Relaxed structures: In2AlSb3

One point defect at a time was put into In2AlSb3: Al vacancy; Sb vacancy (next to 1 Al and 3 In); Al interstitial. The perfect cell has 24 atoms. Its lattice was held, and the atoms relaxed.

A neutral Al vacancy in In2AlSb3 (P3m1), 24-atom cell, relaxed in r2SCAN (VASP):
{"group": "P3m1", "cell": {"a": 9.092, "c": 11.142}, "sites": [["Al", "3d", 0.0043, 0.5021, 0.6658], ["In", "1b", "1/3", "2/3", 0.9976], ["In", "1c", "2/3", "1/3", 0.335], ["In", "3d", 0.1655, 0.3309, 0.3501], ["In", "3d", 0.3139, 0.1569, 0.9895], ["Sb", "1a", 0, 0, 0.8539], ["Sb", "1b", "1/3", "2/3", 0.255], ["Sb", "1c", "2/3", "1/3", 0.5942], ["Sb", "3d", 0.1612, 0.3225, 0.6057], ["Sb", "3d", 0.3277, 0.1638, 0.2472], ["Sb", "3d", 0.5014, 0.0027, 0.9079]]}

A neutral Al vacancy in In2AlSb3 (P3m1), 24-atom cell, relaxed in PBEsol (VASP):
{"group": "P3m1", "cell": {"a": 9.054, "c": 11.082}, "sites": [["Al", "3d", 0.0054, 0.5027, 0.6661], ["In", "1b", "1/3", "2/3", 0.9995], ["In", "1c", "2/3", "1/3", 0.3335], ["In", "3d", 0.1646, 0.3292, 0.3528], ["In", "3d", 0.3066, 0.1533, 0.9872], ["Sb", "1a", 0, 0, 0.8318], ["Sb", "1b", "1/3", "2/3", 0.259], ["Sb", "1c", "2/3", "1/3", 0.5943], ["Sb", "3d", 0.158, 0.3159, 0.6103], ["Sb", "3d", 0.3261, 0.163, 0.2462], ["Sb", "3d", 0.5017, 0.0033, 0.9095]]}

A neutral Sb vacancy (next to 1 Al and 3 In) in In2AlSb3 (P3m1), 24-atom cell, relaxed in r2SCAN (VASP):
23
Lattice="9.0919 0 0 -4.5459 7.8738 0 0 0 11.1422" pbc="T T T"
In -0.182 7.783 0.007
In 2.719 4.182 0.155
Sb -2.233 3.877 2.522
Sb 9.045 0.015 2.653
Sb 4.511 0.008 2.891
Sb 2.251 3.932 2.904
In 4.64 5.247 3.689
In 2.166 1.264 3.85
In 6.843 1.354 3.789
In -0.112 5.212 3.802
Sb 4.52 5.252 6.607
Sb 6.686 1.285 6.674
Sb -0.105 5.232 6.699
Sb 2.111 1.334 6.751
Al 4.417 2.638 7.477
Al 2.212 6.508 7.453
Al -0.2 2.626 7.566
Al -2.348 6.577 7.573
Sb 4.662 2.556 10.147
Sb 2.242 6.67 10.141
Sb -2.459 6.423 10.233
In -1.702 3.563 10.662
In -0.024 0.505 10.867

A neutral Sb vacancy (next to 1 Al and 3 In) in In2AlSb3 (P3m1), 24-atom cell, relaxed in PBEsol (VASP):
23
Lattice="9.0536 0 0 -4.5268 7.8407 0 0 0 11.0824" pbc="T T T"
In -0.186 7.746 0.035
In 2.745 4.202 0.164
Sb 9.015 0.052 2.515
Sb -2.226 3.866 2.481
Sb 4.503 0.003 2.916
Sb 2.247 3.92 2.901
In 4.626 5.275 3.638
In 2.141 1.254 3.836
In 6.852 1.357 3.774
In -0.117 5.17 3.822
Sb 6.673 1.26 6.65
Sb 4.514 5.232 6.556
Sb 2.075 1.316 6.725
Sb -0.106 5.108 6.709
Al 4.393 2.606 7.397
Al 2.181 6.45 7.389
Al -2.303 6.536 7.523
Al -0.219 2.529 7.795
Sb 4.638 2.536 10.081
Sb 2.233 6.67 10.078
Sb -2.474 6.414 10.187
In -0.026 0.594 10.633
In -1.729 3.595 10.58

A neutral Al interstitial in In2AlSb3 (P3m1), 24-atom cell, relaxed in r2SCAN (VASP):
{"group": "P3m1", "cell": {"a": 9.092, "c": 11.142}, "sites": [["Al", "1a", 0, 0, 0.6626], ["Al", "1b", "1/3", "2/3", 0.7501], ["Al", "3d", 0.5007, 0.0014, 0.6584], ["In", "1b", "1/3", "2/3", 0.0146], ["In", "1c", "2/3", "1/3", 0.3343], ["In", "3d", 0.1628, 0.3255, 0.3352], ["In", "3d", 0.3316, 0.1658, 0.9899], ["Sb", "1a", 0, 0, 0.9009], ["Sb", "1b", "1/3", "2/3", 0.2634], ["Sb", "1c", "2/3", "1/3", 0.5883], ["Sb", "3d", 0.0033, 0.5016, 0.9014], ["Sb", "3d", 0.1644, 0.3288, 0.5894], ["Sb", "3d", 0.3352, 0.1676, 0.2429]]}

A neutral Al interstitial in In2AlSb3 (P3m1), 24-atom cell, relaxed in PBEsol (VASP):
{"group": "P3m1", "cell": {"a": 9.054, "c": 11.082}, "sites": [["Al", "1a", 0, 0, 0.6626], ["Al", "1b", "1/3", "2/3", 0.7513], ["Al", "3d", 0.5014, 0.0028, 0.6574], ["In", "1b", "1/3", "2/3", 0.0176], ["In", "1c", "2/3", "1/3", 0.333], ["In", "3d", 0.1622, 0.3244, 0.3355], ["In", "3d", 0.332, 0.166, 0.9891], ["Sb", "1a", 0, 0, 0.9014], ["Sb", "1b", "1/3", "2/3", 0.2666], ["Sb", "1c", "2/3", "1/3", 0.5868], ["Sb", "3d", 0.0046, 0.5023, 0.9014], ["Sb", "3d", 0.1647, 0.3295, 0.5898], ["Sb", "3d", 0.3352, 0.1676, 0.2423]]}
